Relaxed structures: LaYO3

In LaYO3, every Y atom was replaced by Al or Sc. Each began in the structure of LaYO3, and the atoms and the lattice relaxed within its symmetry.

LaYO3 (P3m1), relaxed in LDA (CP2K):
{"group": "P3m1", "cell": {"a": 3.761, "c": 5.857}, "sites": [["La", "1a", 0, 0, 0.2309], ["O", "1a", 0, 0, 0.6655], ["O", "1b", "1/3", "2/3", 0.3682], ["O", "1c", "2/3", "1/3", 0.9954], ["Y", "1b", "1/3", "2/3", 0.7399]]}

LaAlO3 (P3m1), unstable to distortion according to a learned potential, relaxed in PBEsol (VASP):
{"group": "P3m1", "cell": {"a": 3.527, "c": 6.032}, "sites": [["Al", "1b", "1/3", "2/3", 0.6933], ["La", "1a", 0, 0, 0.1907], ["O", "1a", 0, 0, 0.7115], ["O", "1b", "1/3", "2/3", 0.3995], ["O", "1c", "2/3", "1/3", 0.0051]]}

LaAlO3 (P3m1), unstable to distortion according to a learned potential, relaxed in LDA (CP2K):
{"group": "P3m1", "cell": {"a": 3.53, "c": 5.921}, "sites": [["Al", "1b", "1/3", "2/3", 0.6958], ["La", "1a", 0, 0, 0.1915], ["O", "1a", 0, 0, 0.7116], ["O", "1b", "1/3", "2/3", 0.3992], ["O", "1c", "2/3", "1/3", 0.0019]]}

LaScO3 (P3m1), unstable to distortion according to a learned potential, relaxed in LDA (CP2K):
{"group": "P3m1", "cell": {"a": 3.662, "c": 5.707}, "sites": [["La", "1a", 0, 0, 0.2134], ["O", "1a", 0, 0, 0.6864], ["O", "1b", "1/3", "2/3", 0.3815], ["O", "1c", "2/3", "1/3", 0.9935], ["Sc", "1b", "1/3", "2/3", 0.7252]]}

LaScO3 (P3m1), held on the lattice of LaYO3, relaxed in PBEsol (VASP):
{"group": "P3m1", "cell": {"a": 3.779, "c": 5.912}, "sites": [["La", "1a", 0, 0, 0.2072], ["O", "1a", 0, 0, 0.6896], ["O", "1b", "1/3", "2/3", 0.3792], ["O", "1c", "2/3", "1/3", 0.0128], ["Sc", "1b", "1/3", "2/3", 0.7112]]}

LaScO3 (P3m1), held on the lattice of LaYO3, relaxed in LDA (CP2K):
{"group": "P3m1", "cell": {"a": 3.761, "c": 5.857}, "sites": [["La", "1a", 0, 0, 0.2081], ["O", "1a", 0, 0, 0.6896], ["O", "1b", "1/3", "2/3", 0.3807], ["O", "1c", "2/3", "1/3", 0.0086], ["Sc", "1b", "1/3", "2/3", 0.7131]]}
